Co2AgCu2Al5 (Cm)

The starting structure is that of AlCu (C2/m), with 2/5 of the Cu replaced by Co and 1/5 of the Cu replaced by Ag in one ordered arrangement.

r2SCAN: meta-GGA DFT (our DFT code), gave the structure
HSE06: hybrid DFT (our DFT code), at the r2SCAN geometry
PBEsol: plane-wave DFT (our DFT code), relaxed for itself

Computing times, on virtual CPUs of a shared AMD EPYC server
Method | k-points | One run
r2SCAN (our DFT code) | 8×8×6 | 2.5 min on 1 CPU
r2SCAN (VASP) | 8×8×6 | not given
PBEsol (our DFT code) | 8×8×6 | 92 s on 1 CPU
r2SCAN (our DFT code, second run) | 8×8×6 | 1.8 min on 1 CPU
HSE06 (our DFT code) | 8×8×6 | 1.7 min on 8 CPUs
HSE12s (our DFT code) | 8×8×6 | 2.3 min on 8 CPUs
One run is the wall time to compute the 10-atom cell from scratch, at fixed geometry with those k-points, plus any analysis of its bands, orbitals and charges, which differs between methods.

The properties listed below are for a state with no moment on Co. HSE06 tends to make a metal's bands too wide and its moments too large, so a GGA is often nearer to measurement. The density of states is a broadened average over interpolated bands, and can be 20% or more from the value at the Fermi level itself.

Property | Method and value
Formation energy (eV/atom) | r2SCAN gives −0.209, PBEsol gives −0.274
Volume per atom (Å³) | r2SCAN gives 13.73, PBEsol gives 13.64
Bulk modulus (GPa) | PBEsol gives 137
Density of states at E_F (states/eV per atom) | r2SCAN gives 0.36, HSE06 gives 0.24, PBEsol gives 0.40
Shear modulus (GPa) | PBEsol gives 68
Debye temperature from elasticity (K) | PBEsol gives 469

It has no band gap in r2SCAN. It has none in HSE06 or HSE12s either. The force field EAM disagrees on the volume per atom, giving 15.64 Å³.

At 0 K, PBEsol finds no imaginary vibration at the zone centre.

The crystal is monoclinic (Cm). Its primitive cell in fractional coordinates:
a, b, c = 6.37, 6.37, 6.663 Å; α, β, γ = 120.2°, 120.2°, 36.78°
Al 0.5147 0.5147 0.5501
Al 0.1579 0.1579 0.8444
Al 0.8567 0.8567 0.1269
Al 0.3712 0.3712 0.7884
Al 0.6025 0.6025 0.2212
Co 0.0009 0.0009 0.9837
Co 0.7399 0.7399 0.7058
Cu 0.0972 0.0972 0.4346
Cu 0.8978 0.8978 0.5571
Ag 0.2612 0.2612 0.2879